Relaxed structures: ZrPdSn

Films of ZrPdSn were cut with (10-10) or (11-20) faces. Each has the bulk's composition, and bare surfaces. The in-plane lattice was held at the bulk's, and all atoms relaxed.

ZrPdSn (P63/mmc), relaxed in r2SCAN+D3(BJ):
{"group": "P6_3/mmc", "cell": {"a": 4.647, "c": 6.088}, "sites": [["Pd", "2c", "1/3", "2/3", 0.25], ["Sn", "2d", "1/3", "2/3", 0.75], ["Zr", "2a", 0, 0, 0]]}

The (10-10) surface of ZrPdSn (P63/mmc), 12.1 Å film, relaxed in r2SCAN:
18
Lattice="4.6654 0 0 0 6.1431 0 0 0 23.712" pbc="T T F"
Sn 0 4.607 6.396
Pd 0 1.536 6.572
Zr 2.333 3.117 7.703
Zr 2.333 6.098 7.703
Sn 0 1.536 9.184
Pd 0 4.607 9.178
Pd 2.333 1.536 10.507
Sn 2.333 4.607 10.49
Zr 0 0 11.856
Zr 0 3.072 11.856
Sn 2.333 1.536 13.222
Pd 2.333 4.607 13.205
Pd 0 1.536 14.534
Sn 0 4.607 14.528
Zr 2.333 0.046 16.009
Zr 2.333 3.026 16.009
Pd 0 4.607 17.14
Sn 0 1.536 17.316

The (10-10) surface of ZrPdSn (P63/mmc), 12.1 Å film, relaxed in PBEsol:
18
Lattice="4.6384 0 0 0 6.0483 0 0 0 23.712" pbc="T T F"
Sn 0 4.536 6.419
Pd 0 1.512 6.602
Zr 2.319 3.06 7.737
Zr 2.319 6.012 7.737
Sn 0 1.512 9.203
Pd 0 4.536 9.189
Pd 2.319 1.512 10.518
Sn 2.319 4.536 10.496
Zr 0 0 11.856
Zr 0 3.024 11.856
Sn 2.319 1.512 13.216
Pd 2.319 4.536 13.194
Pd 0 1.512 14.523
Sn 0 4.536 14.509
Zr 2.319 0.036 15.975
Zr 2.319 2.988 15.975
Pd 0 4.536 17.11
Sn 0 1.512 17.293

The (10-10) surface of ZrPdSn (P63/mmc), 12.1 Å film, relaxed in r2SCAN+D3(BJ):
18
Lattice="4.6468 0 0 0 6.0885 0 0 0 23.712" pbc="T T F"
Sn 0 4.566 6.393
Pd 0 1.522 6.572
Zr 2.323 3.086 7.712
Zr 2.323 6.046 7.712
Sn 0 1.522 9.188
Pd 0 4.566 9.179
Pd 2.323 1.522 10.513
Sn 2.323 4.566 10.492
Zr 0 0 11.856
Zr 0 3.044 11.856
Sn 2.323 1.522 13.22
Pd 2.323 4.566 13.199
Pd 0 1.522 14.533
Sn 0 4.566 14.524
Zr 2.323 0.042 16
Zr 2.323 3.002 16
Pd 0 4.566 17.14
Sn 0 1.522 17.319

The (11-20) surface of ZrPdSn (P63/mmc), 9.3 Å film, relaxed in r2SCAN:
24
Lattice="6.1431 0 0 0 8.0807 0 0 0 19.9577" pbc="T T F"
Sn 1.536 1.423 6.262
Sn 4.607 6.658 6.262
Pd 4.607 1.404 6.534
Pd 1.536 6.677 6.534
Zr 0 4.04 6.633
Zr 3.072 4.04 6.633
Zr 0 0 8.604
Zr 3.072 0 8.604
Pd 1.536 2.681 8.803
Pd 4.607 5.399 8.803
Sn 4.607 2.713 8.898
Sn 1.536 5.368 8.898
Sn 1.536 1.327 11.06
Sn 4.607 6.753 11.06
Pd 4.607 1.359 11.154
Pd 1.536 6.722 11.154
Zr 0 4.04 11.353
Zr 3.072 4.04 11.353
Zr 0 0 13.325
Zr 3.072 0 13.325
Pd 1.536 2.636 13.424
Pd 4.607 5.444 13.424
Sn 4.607 2.617 13.696
Sn 1.536 5.463 13.696

The (11-20) surface of ZrPdSn (P63/mmc), 9.3 Å film, relaxed in PBEsol:
24
Lattice="6.0483 0 0 0 8.034 0 0 0 19.9577" pbc="T T F"
Sn 1.512 1.397 6.29
Sn 4.536 6.637 6.29
Pd 4.536 1.396 6.55
Pd 1.512 6.638 6.55
Zr 0 4.017 6.643
Zr 3.024 4.017 6.643
Zr 0 0 8.638
Zr 3.024 0 8.638
Pd 1.512 2.663 8.81
Pd 4.536 5.371 8.81
Sn 4.536 2.696 8.893
Sn 1.512 5.338 8.893
Sn 1.512 1.321 11.065
Pd 4.536 1.354 11.148
Pd 1.512 6.68 11.148
Sn 4.536 6.713 11.065
Zr 0 4.017 11.319
Zr 3.024 4.017 11.319
Zr 0 0 13.315
Zr 3.024 0 13.315
Pd 1.512 2.621 13.408
Pd 4.536 5.413 13.408
Sn 4.536 2.62 13.668
Sn 1.512 5.414 13.668

The (11-20) surface of ZrPdSn (P63/mmc), 9.3 Å film, relaxed in r2SCAN+D3(BJ):
24
Lattice="6.0885 0 0 0 8.0484 0 0 0 19.9577" pbc="T T F"
Sn 1.522 1.408 6.263
Sn 4.566 6.641 6.263
Pd 4.566 1.401 6.53
Pd 1.522 6.647 6.53
Zr 0 4.024 6.624
Zr 3.044 4.024 6.624
Zr 0 0 8.618
Zr 3.044 0 8.618
Pd 1.522 2.668 8.805
Pd 4.566 5.381 8.805
Sn 4.566 2.701 8.893
Sn 1.522 5.347 8.893
Sn 1.522 1.323 11.064
Sn 4.566 6.725 11.064
Pd 4.566 1.357 11.152
Pd 1.522 6.692 11.152
Zr 0 4.024 11.339
Zr 3.044 4.024 11.339
Zr 0 0 13.333
Zr 3.044 0 13.333
Pd 1.522 2.623 13.428
Pd 4.566 5.426 13.428
Sn 4.566 2.617 13.694
Sn 1.522 5.432 13.694
